Relaxed structures: CdHgTe2

In CdHgTe2, one Hg atom in 7 was replaced by Li, Ga or In. All runs used one cell of 28 atoms, in which the atoms and the lattice relaxed.

Li substituting for Hg in CdHgTe2 (R3m), 1 in 7, relaxed in r2SCAN (VASP):
{"group": "R3", "cell": {"a": 12.217, "c": 22.682}, "sites": [["Cd", "3a", 0, 0, 0.1436], ["Cd", "9b", 0.0477, 0.2399, 0.8087], ["Cd", "9b", 0.1459, 0.7121, 0.1426], ["Hg", "9b", 0.048, 0.2436, 0.3106], ["Hg", "9b", 0.146, 0.7219, 0.6434], ["Li", "3a", 0, 0, 0.6403], ["Te", "3a", 0, 0, 0.018], ["Te", "3a", 0, 0, 0.5205], ["Te", "9b", 0.0454, 0.2286, 0.6844], ["Te", "9b", 0.0496, 0.2392, 0.1847], ["Te", "9b", 0.1422, 0.7145, 0.0172], ["Te", "9b", 0.1428, 0.7141, 0.5177]]}

Li substituting for Hg in CdHgTe2 (R3m), 1 in 7, relaxed in PBE (Quantum ESPRESSO):
{"group": "R3", "cell": {"a": 12.332, "c": 22.909}, "sites": [["Cd", "3a", 0, 0, 0.7136], ["Cd", "9b", 0.0454, 0.8128, 0.3811], ["Cd", "9b", 0.1415, 0.4271, 0.7152], ["Hg", "9b", 0.0553, 0.8122, 0.8803], ["Hg", "9b", 0.1379, 0.4223, 0.2133], ["Li", "3a", 0, 0, 0.2174], ["Te", "3a", 0, 0, 0.3363], ["Te", "3a", 0, 0, 0.839], ["Te", "9b", 0.0476, 0.8094, 0.0062], ["Te", "9b", 0.0484, 0.8095, 0.5063], ["Te", "9b", 0.1434, 0.4274, 0.3394], ["Te", "9b", 0.1515, 0.4398, 0.8394]]}

Li substituting for Hg in CdHgTe2 (R3m), 1 in 7, relaxed in LDA (SIESTA):
{"group": "R3", "cell": {"a": 11.97, "c": 22.263}, "sites": [["Cd", "3a", 0, 0, 0.4285], ["Cd", "9b", 0.045, 0.8121, 0.096], ["Cd", "9b", 0.1414, 0.4276, 0.4295], ["Hg", "9b", 0.0558, 0.8119, 0.5939], ["Hg", "9b", 0.1393, 0.4212, 0.9275], ["Li", "3a", 0, 0, 0.9325], ["Te", "3a", 0, 0, 0.0508], ["Te", "3a", 0, 0, 0.5537], ["Te", "9b", 0.0471, 0.8091, 0.7198], ["Te", "9b", 0.0502, 0.8107, 0.221], ["Te", "9b", 0.1436, 0.4271, 0.0535], ["Te", "9b", 0.1531, 0.4422, 0.5535]]}

Ga substituting for Hg in CdHgTe2 (R3m), 1 in 7, relaxed in r2SCAN (VASP):
{"group": "R3", "cell": {"a": 12.294, "c": 22.663}, "sites": [["Cd", "3a", 0, 0, 0.285], ["Cd", "9b", 0.0468, 0.234, 0.9513], ["Cd", "9b", 0.1436, 0.7153, 0.2875], ["Ga", "3a", 0, 0, 0.7875], ["Hg", "9b", 0.0534, 0.2394, 0.4511], ["Hg", "9b", 0.1395, 0.7116, 0.7871], ["Te", "3a", 0, 0, 0.16], ["Te", "3a", 0, 0, 0.668], ["Te", "9b", 0.0444, 0.2378, 0.3253], ["Te", "9b", 0.045, 0.2265, 0.8247], ["Te", "9b", 0.1423, 0.7145, 0.6605], ["Te", "9b", 0.1482, 0.7184, 0.1623]]}

Ga substituting for Hg in CdHgTe2 (R3m), 1 in 7, relaxed in PBE (Quantum ESPRESSO):
{"group": "R3", "cell": {"a": 12.412, "c": 22.915}, "sites": [["Cd", "3a", 0, 0, 0.7151], ["Cd", "9b", 0.0487, 0.8103, 0.3791], ["Cd", "9b", 0.1461, 0.4325, 0.7154], ["Ga", "3a", 0, 0, 0.2124], ["Hg", "9b", 0.045, 0.8062, 0.8799], ["Hg", "9b", 0.1473, 0.4274, 0.2156], ["Te", "3a", 0, 0, 0.3323], ["Te", "3a", 0, 0, 0.8397], ["Te", "9b", 0.0479, 0.8091, 0.0063], ["Te", "9b", 0.0517, 0.8147, 0.5042], ["Te", "9b", 0.1401, 0.4289, 0.3413], ["Te", "9b", 0.1514, 0.4396, 0.8416]]}

Ga substituting for Hg in CdHgTe2 (R3m), 1 in 7, relaxed in LDA (SIESTA):
{"group": "R3", "cell": {"a": 12.058, "c": 22.285}, "sites": [["Cd", "3a", 0, 0, 0.4296], ["Cd", "9b", 0.048, 0.8106, 0.095], ["Cd", "9b", 0.1451, 0.4311, 0.4287], ["Ga", "3a", 0, 0, 0.9269], ["Hg", "9b", 0.0467, 0.8071, 0.5941], ["Hg", "9b", 0.1457, 0.4251, 0.9295], ["Te", "3a", 0, 0, 0.049], ["Te", "3a", 0, 0, 0.5544], ["Te", "9b", 0.0481, 0.8087, 0.7202], ["Te", "9b", 0.0519, 0.8146, 0.2198], ["Te", "9b", 0.1415, 0.4286, 0.0551], ["Te", "9b", 0.1478, 0.4349, 0.5544]]}

In substituting for Hg in CdHgTe2 (R3m), 1 in 7, relaxed in r2SCAN (VASP):
{"group": "R3", "cell": {"a": 12.351, "c": 22.777}, "sites": [["Cd", "3a", 0, 0, 0.1426], ["Cd", "9b", 0.0474, 0.2365, 0.8098], ["Cd", "9b", 0.1414, 0.7156, 0.1435], ["Hg", "9b", 0.0506, 0.2359, 0.3088], ["Hg", "9b", 0.1402, 0.7086, 0.643], ["In", "3a", 0, 0, 0.6448], ["Te", "3a", 0, 0, 0.0179], ["Te", "3a", 0, 0, 0.5187], ["Te", "9b", 0.046, 0.2375, 0.1834], ["Te", "9b", 0.0483, 0.2392, 0.684], ["Te", "9b", 0.1428, 0.7144, 0.5172], ["Te", "9b", 0.1458, 0.7166, 0.0188]]}

In substituting for Hg in CdHgTe2 (R3m), 1 in 7, relaxed in LDA (SIESTA):
{"group": "R3", "cell": {"a": 12.114, "c": 22.379}, "sites": [["Cd", "3a", 0, 0, 0.7152], ["Cd", "9b", 0.0487, 0.8086, 0.3815], ["Cd", "9b", 0.1437, 0.4292, 0.7131], ["Hg", "9b", 0.0436, 0.8073, 0.8809], ["Hg", "9b", 0.1461, 0.4283, 0.2148], ["In", "3a", 0, 0, 0.2123], ["Te", "3a", 0, 0, 0.3407], ["Te", "3a", 0, 0, 0.8398], ["Te", "9b", 0.0481, 0.8092, 0.0064], ["Te", "9b", 0.0499, 0.8124, 0.5059], ["Te", "9b", 0.1391, 0.4228, 0.8381], ["Te", "9b", 0.143, 0.4291, 0.34]]}
